Li3VF6 (P21/c)

The starting structure is Materials Project mp-753390.

Method
VASP relaxed the atoms and the lattice in PBE+U, with PBE PAW potentials (Li_sv, F, V_pv), a 520 eV cutoff, Gaussian smearing of 0.05 eV, U = 3.25 eV on V d and 5×5×3 k-points along the computed cell's own vectors. r2SCAN was run once at that geometry, with no U, from the same starting spins. The spins are collinear and spin–orbit coupling is left out, so no moment has an orbital part. An atom's moment is the part within a sphere round it, so the atoms' moments needn't add up to the cell's. In a test, such moments on V to Ni lay typically 0.2 to 0.4 μB from measured ordered moments. In a test, a search of spin orders like the one below ended with antiparallel spins for three in four known antiferromagnets, and with parallel ones for seven in eight ferromagnets.

Computing times, on virtual CPUs of a shared Intel Xeon server
Method | k-points | Work | Runs | Total CPU time
PBE+U (VASP) | 5×5×3 | 1 cell of 20 atoms, relaxed | 9 | 5.2 h
r2SCAN (VASP) | 5×5×3 | 1 cell of 20 atoms, fixed geometry | 1 | 61 min
A total includes any relaxation, mostly from another method's geometry, and further runs for band edges, spin states, other properties or references, whose cells and meshes can differ.

The PBE+U formation energy is against the pure elements, each relaxed by the same method but with no U on V. It includes the fitted corrections of Wang et al. (2021) that the Materials Project uses: −0.462 eV for each F and −1.700 eV for each V. In a test on known compounds, such values lay typically 0.05 eV per atom from measured enthalpies, and over 0.18 in one case of ten. It doesn't show whether the crystal is stable against other compounds.

Structure
The crystal is monoclinic (P21/c). Its 20-atom cell in JSON:
{"lattice_angstrom": [[5.1313, 0.0, -0.0214], [0.0, 5.1336, 0.0], [-5.1122, 0.0, 8.0408]], "species": ["Li", "Li", "Li", "Li", "Li", "Li", "F", "F", "F", "F", "F", "F", "F", "F", "F", "F", "F", "F", "V", "V"], "fractional": [[0.5, 0.5, 0.0], [0.719, 0.0194, 0.2254], [0.281, 0.5194, 0.2746], [0.5, 0.0, 0.5], [0.719, 0.4806, 0.7254], [0.281, 0.9806, 0.7746], [0.6424, 0.3805, 0.2804], [0.9405, 0.1903, 0.6008], [0.2828, 0.1823, 0.9514], [0.7172, 0.6823, 0.5486], [0.0595, 0.6903, 0.8992], [0.3576, 0.8805, 0.2196], [0.6424, 0.1195, 0.7804], [0.9405, 0.3097, 0.1008], [0.2828, 0.3177, 0.4514], [0.7172, 0.8177, 0.0486], [0.0595, 0.8097, 0.3992], [0.3576, 0.6195, 0.7196], [0.0, 0.5, 0.5], [0.0, 0.0, 0.0]]}

Spin moments in μB, in the same order of atoms:
PBE+U: 0.00 0.00 0.00 0.00 0.00 0.00 0.00 0.00 0.00 0.00 0.00 0.00 0.00 0.00 0.00 0.00 0.00 0.00 1.90 1.90
r2SCAN: 0.00 0.00 0.00 0.00 0.00 0.00 0.01 0.00 0.01 0.01 0.00 0.01 0.01 0.00 0.01 0.01 0.00 0.01 1.86 1.86

Results
Property | Method and value
Net spin moment of the 20-atom cell | PBE+U gives 4.00 μB, r2SCAN gives 4.01 μB
Formation energy | PBE+U gives −3.206 eV/atom
Volume | PBE+U gives 10.56 Å³ per atom

In PBE+U the state given has parallel spins, and a gap at the computed k-points. Its spins started with sizes of 3 μB on V. The crystal was first relaxed from a start with parallel spins, and one other pattern of signs was then tried at that geometry. The first state is the one given. The other had antiparallel spins that cancel, and lay 4 meV per atom of V above it. So small a difference leaves the true order open. The relaxation kept the symmetry of the atoms and their starting spins. Any distortions of under 0.02 Å were then averaged out.